CrTeMo2O12 (I4mm)

CrTeMo2O12 was derived from WMoO6 (P4mm; itself made from WO3 by substitution) by replacing 50% of the W by Te in an ordered pattern, then replacing W by Cr.

How was it computed?
PBE: plane-wave DFT (VASP), gave the structure
PET-OMAD-S: machine-learned potential, relaxed for itself

Computing times, on virtual CPUs of a shared server
Method | k-points | One run
PBE (VASP) | 6×6×6 | 1.9 min on 8 CPUs
PET-OMAD-S | n/a | under 1 s on 1 CPU
One run is the wall time to compute the 16-atom cell from scratch, at fixed geometry with those k-points, plus any analysis of its bands, orbitals and charges, which differs between methods.

A machine-learned potential finds that this structure, once disturbed, distorts and gains at least 77 meV per atom. The properties listed below are for a state with no moment on Cr. Spin-orbit coupling is left out of the properties listed below, though the crystal holds Te.

Where are the atoms?
The crystal is tetragonal (I4mm). Its primitive cell in extended XYZ format, in Å:
16
Lattice="-3.6642 3.6642 4.4558 3.6642 -3.6642 4.4558 3.6642 3.6642 4.4558" pbc="T T T"
O 0 3.664 6.956
O 3.664 0 6.711
O 0 0 6.903
O 0 0 2.447
O 1.883 0 4.424
O -1.825 3.664 4.658
O 0 5.445 8.88
O 3.664 1.825 9.113
O 1.781 3.664 8.88
O 1.825 3.664 4.658
O 0 1.883 8.88
O 0 1.84 4.658
Mo 0 0 8.597
Mo 0 0 4.141
Te 3.664 0 8.505
Cr 0 3.664 8.533

Cr has 5 O at 1.58 to 1.81 Å; Te has 5 O at 1.79 to 1.92 Å; Mo has 5 O at 1.69 to 1.91 Å.

What does the calculation predict?
Method | Band gap (eV) | Formation energy (eV/atom) | Volume per atom (Å³)
PBE | 0.11 | −1.449 | 14.96
PET-OMAD-S | n/a | n/a | 14.41

The PBE gap is so narrow that the bands may be crossed or inverted.

What is known of its stability?
At 0 K, PET-OMAD-S finds it unstable, with imaginary vibration at the zone centre (down to 329i cm⁻¹).